Relaxed structures: Li2Fe2PAs

In Li2Fe2PAs, a fraction x of the As atoms was replaced by Sb. Every composition used one cell of 12 atoms with 2 of these sites, and the atoms and the lattice relaxed.

Li2Fe2PSb (P4mm), spin-polarized, relaxed in PBEsol (GPAW):
{"group": "P4mm", "cell": {"a": 3.808, "c": 6.204}, "sites": [["Fe", "2c", 0, 0.5, 0.0256], ["Li", "1a", 0, 0, 0.654], ["Li", "1b", 0.5, 0.5, 0.3257], ["P", "1a", 0, 0, 0.2014], ["Sb", "1b", 0.5, 0.5, 0.7676]]}
